Tetragonal ZnLa4HgSe8 from first principles

ZnLa4HgSe8 was modelled from CaLa4CdSe8 (I-4; itself made from CaLa2S4 by substitution) by replacing Cd by Hg, then replacing Ca by Zn.

Method
PBE: plane-wave DFT (Quantum ESPRESSO), gave the structure
PET-MAD-S 1.6: machine-learned potential, relaxed for itself

Computing times, on virtual CPUs of a shared server
Method | k-points | One run
PBE (Quantum ESPRESSO) | 4×4×4 | 4.9 min on 8 CPUs
PET-MAD-S 1.6 | n/a | under 1 s on 1 CPU
One run is the wall time to compute the 14-atom cell from scratch, at fixed geometry with those k-points, plus any analysis of its bands, orbitals and charges, which differs between methods.

An atom moved by 1.2 Å as the cell relaxed, so its bonds may not be those that it was built with. Spin-orbit coupling is left out of the properties listed below, though the crystal holds Hg.

Properties
Property | PBE | PET-MAD-S 1.6
Band gap (eV) | 1.45 | n/a
Formation energy (eV/atom) | −1.497 | −1.749
Volume per atom (Å³) | 32.39 | 32.18
Bulk modulus (GPa) | n/a | 44

In PBE the gap is direct; the valence edge is mainly Se p; the conduction edge is mainly Hg s, La d and Se p. PBE in the program GPAW has no result, as it didn't converge within the allowed steps. Local-orbital PBE+D3(BJ) in the program SIESTA has no result, as it relaxes the crystal to another structure.

Stability
At 0 K, PET-MAD-S 1.6 finds no imaginary vibration at the zone centre.

Structure
The crystal is tetragonal (I-4). Its primitive cell in extended XYZ format, in Å:
14
Lattice="-4.9956 4.9956 4.5428 4.9956 -4.9956 4.5428 4.9956 4.9956 -4.5428" pbc="T T T"
Zn 0 4.996 2.271
Se 5.493 2.223 -1.18
Se 2.41 0.486 1.192
Se 2.223 4.498 1.18
Se 7.581 -0.486 1.192
Se 4.509 -2.586 3.351
Se 5.482 2.586 3.351
Se 2.772 0.498 5.722
Se -0.498 2.772 3.363
Hg 0 0 0
La -2.476 2.483 5.62
La 2.483 2.476 3.466
La 7.472 2.513 1.077
La 2.513 2.52 -1.077